Relaxed structures: BeZn3Te4

In BeZn3Te4, one Te atom in 16 was replaced by As, Sb or Bi. All runs used one cell of 32 atoms, in which the atoms and the lattice relaxed.

As substituting for Te in BeZn3Te4 (I-42m), 1 in 16, relaxed in r2SCAN:
32
Lattice="5.9455 5.9455 0 -5.9517 5.9517 -0.0057 0.0086 -5.9542 11.9885" pbc="T T T"
Zn 0.003 -0.003 0.012
Be -2.976 2.976 0.003
Zn -0.012 5.958 0.031
Be -2.968 8.913 0.015
Te 1.581 1.539 1.46
Te -1.596 4.396 1.459
Te 4.407 4.365 1.46
Te 1.549 7.542 1.459
Zn -0.015 2.956 2.993
Zn 2.989 5.961 2.993
Zn -3.121 5.821 3.122
Zn 0.124 9.066 3.122
Te -1.406 7.351 4.52
Te -1.413 1.413 4.575
Te 1.413 4.533 4.551
As -4.565 4.565 4.593
Zn -3.102 3.102 5.845
Be 0.095 -0.095 5.898
Zn 2.995 2.951 5.978
Be -0.012 5.958 5.982
Te -1.38 -1.418 7.405
Te -4.521 1.426 7.394
Te 1.418 1.38 7.405
Te -1.426 4.521 7.394
Zn 0.016 -2.986 8.984
Zn -2.961 -0.002 8.953
Zn 2.986 -0.016 8.984
Zn 0.002 2.961 8.953
Te -1.558 1.558 10.544
Te 1.57 4.376 10.53
Te 1.571 -1.571 10.575
Te 4.391 1.555 10.554

As substituting for Te in BeZn3Te4 (I-42m), 1 in 16, relaxed in PBEsol:
32
Lattice="5.8967 5.8967 0 -5.9019 5.9019 -0.0054 0.0079 -5.9046 11.892" pbc="T T T"
Zn 0.003 -0.003 0.013
Be -2.951 2.951 0.002
Zn -0.011 5.908 0.032
Be -2.943 8.84 0.014
Te 1.574 1.528 1.446
Te 4.369 4.323 1.446
Te -1.587 4.359 1.446
Te 1.538 7.483 1.446
Zn -0.015 2.932 2.967
Zn 2.965 5.911 2.967
Zn -3.092 5.775 3.098
Zn 0.122 8.988 3.098
Te -1.399 1.399 4.545
Te 1.399 4.498 4.517
Te -1.389 7.286 4.481
As -4.532 4.532 4.562
Zn -3.073 3.073 5.799
Be 0.084 -0.084 5.858
Zn 2.971 2.925 5.928
Be -0.011 5.908 5.934
Te -1.366 -1.403 7.342
Te -4.484 1.411 7.33
Te 1.403 1.366 7.342
Te -1.411 4.484 7.33
Zn 0.016 -2.962 8.911
Zn -2.938 -0.003 8.882
Zn 2.962 -0.016 8.911
Zn 0.003 2.938 8.882
Te 1.559 4.337 10.45
Te 1.561 -1.561 10.492
Te -1.547 1.547 10.461
Te 4.352 1.544 10.472

Sb substituting for Te in BeZn3Te4 (I-42m), 1 in 16, relaxed in r2SCAN:
32
Lattice="5.9487 5.9487 0 -5.9871 5.9871 0.0007 0.0185 -5.9672 12.0893" pbc="T T T"
Zn -0.008 0.008 0.01
Be -2.984 2.984 0.004
Te 1.571 1.575 1.443
Te -1.571 4.4 1.444
Te 4.374 4.378 1.443
Te 1.549 7.52 1.444
Zn -0.011 2.974 3.028
Zn -3.059 5.92 3.008
Zn 2.975 5.96 3.028
Zn 0.029 9.007 3.008
Te -1.415 1.415 4.61
Sb -4.583 4.583 4.649
Te 1.396 4.553 4.597
Te -1.443 7.392 4.586
Zn -3.026 3.026 6.008
Zn 2.972 2.977 6.036
Be -0.023 5.972 6.04
Be 0.003 -0.003 6.074
Te -1.423 -1.409 7.507
Te -4.55 1.417 7.495
Te 1.409 1.423 7.507
Te -1.417 4.55 7.495
Zn 0.01 -2.996 9.049
Zn 2.996 -0.01 9.049
Zn -2.998 -0.001 9.081
Zn 0.001 2.998 9.081
Te 1.578 -1.578 10.619
Te -1.576 1.576 10.642
Te 4.394 1.555 10.639
Te 1.556 4.393 10.676
Zn 0.006 -0.006 12.069
Be -2.999 2.999 12.07

Sb substituting for Te in BeZn3Te4 (I-42m), 1 in 16, relaxed in PBEsol:
32
Lattice="5.8967 5.8967 0 -5.9385 5.9385 0.0009 0.0199 -5.9166 11.99" pbc="T T T"
Zn -0.009 0.009 0.013
Be -2.958 2.958 0.005
Te 1.562 1.564 1.43
Te 4.333 4.335 1.43
Te -1.561 4.361 1.431
Te 1.536 7.458 1.431
Zn -0.011 2.948 3.002
Zn -3.034 5.87 2.984
Zn 2.948 5.908 3.002
Zn 0.026 8.931 2.984
Te -1.432 7.328 4.547
Te -1.4 1.4 4.576
Te 1.379 4.517 4.563
Sb -4.55 4.55 4.62
Be -0.004 0.004 6.027
Zn -2.998 2.998 5.958
Zn 2.946 2.951 5.984
Be -0.027 5.924 5.988
Te -1.41 -1.394 7.443
Te -4.513 1.403 7.429
Te 1.394 1.41 7.443
Te -1.403 4.513 7.429
Zn 0.011 -2.972 8.972
Zn -2.975 -0.002 9.007
Zn 2.972 -0.011 8.972
Zn 0.002 2.975 9.007
Te 1.567 -1.567 10.532
Te 4.354 1.543 10.554
Te -1.566 1.566 10.557
Te 1.543 4.353 10.597
Zn 0.007 -0.007 11.969
Be -2.975 2.975 11.968

Bi substituting for Te in BeZn3Te4 (I-42m), 1 in 16, relaxed in r2SCAN:
32
Lattice="5.9552 5.9552 0 -5.9997 5.9997 0.0045 0.0177 -5.9729 12.1188" pbc="T T T"
Zn -0.012 0.012 0.011
Be -2.986 2.986 0.006
Te 1.569 1.589 1.434
Te -1.561 4.402 1.437
Te 4.366 4.386 1.434
Te 1.554 7.516 1.437
Zn -0.006 2.983 3.035
Zn -3.03 5.96 2.969
Zn 2.972 5.961 3.035
Zn -0.005 8.985 2.969
Te -1.413 1.413 4.616
Te 1.392 4.563 4.611
Te -1.454 7.409 4.603
Bi -4.596 4.596 4.673
Be -0.038 0.038 6.146
Zn -2.993 2.993 6.07
Zn 2.967 2.988 6.051
Be -0.026 5.981 6.06
Te -1.443 -1.407 7.541
Te -4.564 1.413 7.527
Te 1.407 1.443 7.541
Te -1.413 4.564 7.527
Zn 0.005 -3 9.069
Zn -3.015 -0.001 9.124
Zn 3 -0.005 9.069
Zn 0.001 3.015 9.124
Te 1.578 -1.578 10.627
Te -1.583 1.583 10.671
Te 4.397 1.559 10.663
Te 1.552 4.403 10.724
Be 2.985 -2.985 12.083
Zn 0.009 -0.009 12.082

Bi substituting for Te in BeZn3Te4 (I-42m), 1 in 16, relaxed in PBEsol:
32
Lattice="5.9037 5.9037 0 -5.9516 5.9516 0.0047 0.0192 -5.9229 12.023" pbc="T T T"
Zn -0.013 0.013 0.014
Be -2.96 2.96 0.007
Te 1.56 1.58 1.421
Te 4.324 4.344 1.421
Te -1.55 4.362 1.424
Te 1.541 7.454 1.424
Zn -3.006 5.911 2.945
Zn -0.007 8.91 2.945
Zn -0.005 2.958 3.011
Zn 2.946 5.909 3.011
Te -1.398 1.398 4.582
Te 1.375 4.529 4.578
Bi -4.563 4.563 4.646
Te -1.442 7.346 4.568
Zn -2.965 2.965 6.022
Zn 2.941 2.963 6.001
Be -0.03 5.934 6.009
Be -0.044 0.044 6.1
Te -1.431 -1.392 7.48
Te -4.528 1.399 7.464
Te 1.392 1.431 7.48
Te -1.399 4.528 7.464
Zn 0.006 -2.976 8.993
Zn 2.976 -0.006 8.993
Zn -2.993 -0.002 9.054
Zn 0.002 2.993 9.054
Te 1.568 -1.568 10.542
Te 4.357 1.547 10.581
Te -1.574 1.574 10.588
Te 1.539 4.364 10.65
Be 2.96 -2.96 11.984
Zn 0.01 -0.01 11.984
